Relaxed structures: GdMn2Si2

Biaxial strain was applied to GdMn2Si2 in the (001) plane. Positive strain is tensile. The atoms and the rest of the lattice relaxed, so that the only stress is the imposed one.

GdMn2Si2 (I4/mmm), spin-polarized, relaxed in PBEsol (VASP):
{"group": "I4/mmm", "cell": {"a": 3.858, "c": 10.261}, "sites": [["Gd", "2a", 0, 0, 0], ["Mn", "4d", 0, 0.5, 0.25], ["Si", "4e", 0, 0, 0.3787]]}

GdMn2Si2 (I4/mmm), spin-polarized, relaxed in optPBE-vdW (VASP):
{"group": "I4/mmm", "cell": {"a": 3.921, "c": 10.384}, "sites": [["Gd", "2a", 0, 0, 0], ["Mn", "4d", 0, 0.5, 0.25], ["Si", "4e", 0, 0, 0.3783]]}

GdMn2Si2 (I4/mmm), spin-polarized, relaxed in r2SCAN (VASP):
{"group": "I4/mmm", "cell": {"a": 3.901, "c": 10.554}, "sites": [["Gd", "2a", 0, 0, 0], ["Mn", "4d", 0, 0.5, 0.25], ["Si", "4e", 0, 0, 0.3824]]}

GdMn2Si2 (I4/mmm), -0.8% biaxial strain in the (001) plane, spin-polarized, relaxed in PBEsol (VASP):
{"group": "I4/mmm", "cell": {"a": 3.827, "c": 10.328}, "sites": [["Gd", "2a", 0, 0, 0], ["Mn", "4d", 0, 0.5, 0.25], ["Si", "4e", 0, 0, 0.3792]]}

GdMn2Si2 (I4/mmm), -0.8% biaxial strain in the (001) plane, spin-polarized, relaxed in optPBE-vdW (VASP):
{"group": "I4/mmm", "cell": {"a": 3.89, "c": 10.453}, "sites": [["Gd", "2a", 0, 0, 0], ["Mn", "4d", 0, 0.5, 0.25], ["Si", "4e", 0, 0, 0.3789]]}

GdMn2Si2 (I4/mmm), -0.8% biaxial strain in the (001) plane, spin-polarized, relaxed in r2SCAN (VASP):
{"group": "I4/mmm", "cell": {"a": 3.871, "c": 10.605}, "sites": [["Gd", "2a", 0, 0, 0], ["Mn", "4d", 0, 0.5, 0.25], ["Si", "4e", 0, 0, 0.3826]]}

GdMn2Si2 (I4/mmm), +0.8% biaxial strain in the (001) plane, spin-polarized, relaxed in PBEsol (VASP):
{"group": "I4/mmm", "cell": {"a": 3.889, "c": 10.19}, "sites": [["Gd", "2a", 0, 0, 0], ["Mn", "4d", 0, 0.5, 0.25], ["Si", "4e", 0, 0, 0.3781]]}

GdMn2Si2 (I4/mmm), +0.8% biaxial strain in the (001) plane, spin-polarized, relaxed in optPBE-vdW (VASP):
{"group": "I4/mmm", "cell": {"a": 3.952, "c": 10.314}, "sites": [["Gd", "2a", 0, 0, 0], ["Mn", "4d", 0, 0.5, 0.25], ["Si", "4e", 0, 0, 0.3777]]}

GdMn2Si2 (I4/mmm), +0.8% biaxial strain in the (001) plane, spin-polarized, relaxed in r2SCAN (VASP):
{"group": "I4/mmm", "cell": {"a": 3.933, "c": 10.5}, "sites": [["Gd", "2a", 0, 0, 0], ["Mn", "4d", 0, 0.5, 0.25], ["Si", "4e", 0, 0, 0.3822]]}

GdMn2Si2 (I4/mmm), +1.6% biaxial strain in the (001) plane, spin-polarized, relaxed in PBEsol (VASP):
{"group": "I4/mmm", "cell": {"a": 3.92, "c": 10.122}, "sites": [["Gd", "2a", 0, 0, 0], ["Mn", "4d", 0, 0.5, 0.25], ["Si", "4e", 0, 0, 0.3774]]}

GdMn2Si2 (I4/mmm), +1.6% biaxial strain in the (001) plane, spin-polarized, relaxed in optPBE-vdW (VASP):
{"group": "I4/mmm", "cell": {"a": 3.984, "c": 10.247}, "sites": [["Gd", "2a", 0, 0, 0], ["Mn", "4d", 0, 0.5, 0.25], ["Si", "4e", 0, 0, 0.3771]]}

GdMn2Si2 (I4/mmm), +1.6% biaxial strain in the (001) plane, spin-polarized, relaxed in r2SCAN (VASP):
{"group": "I4/mmm", "cell": {"a": 3.965, "c": 10.46}, "sites": [["Gd", "2a", 0, 0, 0], ["Mn", "4d", 0, 0.5, 0.25], ["Si", "4e", 0, 0, 0.3822]]}

GdMn2Si2 (I4/mmm), +1.6% biaxial strain in the (001) plane, other dimensions held, spin-polarized, relaxed in PBEsol (VASP):
{"group": "I4/mmm", "cell": {"a": 3.92, "c": 10.261}, "sites": [["Gd", "2a", 0, 0, 0], ["Mn", "4d", 0, 0.5, 0.25], ["Si", "4e", 0, 0, 0.3774]]}

GdMn2Si2 (I4/mmm), +1.6% biaxial strain in the (001) plane, other dimensions held, spin-polarized, relaxed in optPBE-vdW (VASP):
{"group": "I4/mmm", "cell": {"a": 3.984, "c": 10.384}, "sites": [["Gd", "2a", 0, 0, 0], ["Mn", "4d", 0, 0.5, 0.25], ["Si", "4e", 0, 0, 0.3771]]}

GdMn2Si2 (I4/mmm), +1.6% biaxial strain in the (001) plane, other dimensions held, spin-polarized, relaxed in r2SCAN (VASP) (doubtful):
{"group": "I4/mmm", "cell": {"a": 3.965, "c": 10.554}, "sites": [["Gd", "2a", 0, 0, 0], ["Mn", "4d", 0, 0.5, 0.25], ["Si", "4e", 0, 0, 0.3862]]}
